Crystal record: MgTiO3 (Cm)

The starting structure is that of Ga2O3 (C2/m), with Ga replaced by equal parts of Mg and Ti in one ordered arrangement.

Method
We optimised the atoms and lattice with plane-wave r2SCAN in VASP, keeping the symmetry. We then ran the hybrid HSE06 (VASP) on the result. For comparison we relaxed it with PBEsol (GPAW) and the machine-learned potential MACE-MPA-0.

Computing times, on virtual CPUs of a shared Intel Xeon server
Method | k-points | One run
r2SCAN (VASP) | 8×5×8 | not given
r2SCAN (GPAW) | 8×5×8 | 13 min on 8 CPUs
PBEsol (GPAW) | 8×5×8 | 3.6 min on 8 CPUs
r2SCAN+rVV10 (VASP) | 8×5×8 | not given
HSE06 (VASP) | 5×3×5 | not given
MACE-MPA-0 | n/a | under 1 s on 1 CPU
One run is the wall time to compute the 10-atom cell from scratch, at fixed geometry with those k-points, plus any analysis of its bands, orbitals and charges, which differs between methods.

Structure
Monoclinic, Cm (No. 8), with a = 13.123 Å, b = 2.992 Å, c = 5.006 Å, β = 90.8°
O 2a (0.5353, 0, 0.123), 2a (0.4593, 0, 0.588), 2a (0.1202, 0, 0.492), 2a (0.7994, 0, 0.501), 2a (0.8818, 0, 0.020), 2a (0.1992, 0, 0.032)
Mg 2a (0.3221, 0, 0.787), 2a (0.0482, 0, 0.840)
Ti 2a (0.6824, 0, 0.287), 2a (0.9521, 0, 0.330)

Stability
At 0 K, MACE-MPA-0 finds it unstable against strain.

Properties
Property | r2SCAN | HSE06 | PBEsol | MACE-MPA-0
Band gap (eV) | 2.96 | 4.09 | 2.55 | n/a
Formation energy (eV/atom) | −3.164 | n/a | −2.908 | −2.972
Volume per atom (Å³) | 9.83 | n/a | 9.80 | 10.23
Harmonic-mean electron mass (m_e) | n/a | n/a | 2.830 | n/a
Harmonic-mean hole mass (m_e) | 1.65 | n/a | 1.75 | n/a

In r2SCAN the gap is indirect; the valence edge is mainly O p; the conduction edge is mainly Ti d.

Experiment
A sample of this composition has been made, with a cell that fits R-3 (Sánchez-Zambrano et al., 2022).